Relaxed structures: Pb2ZrTiO6

In Pb2ZrTiO6, every Pb atom was replaced by Mg, Ca or Sr. Each began in the structure of Pb2ZrTiO6, and the atoms and the lattice relaxed within its symmetry.

Ca2ZrTiO6 (P4/mmm), held on the lattice of Pb2ZrTiO6, relaxed in PBEsol:
{"group": "P4/mmm", "cell": {"a": 5.682, "c": 4.058}, "sites": [["Ca", "2f", 0, 0.5, 0], ["O", "1a", 0, 0, 0], ["O", "1c", 0.5, 0.5, 0], ["O", "4k", 0.242, 0.242, 0.5], ["Ti", "1b", 0, 0, 0.5], ["Zr", "1d", 0.5, 0.5, 0.5]]}
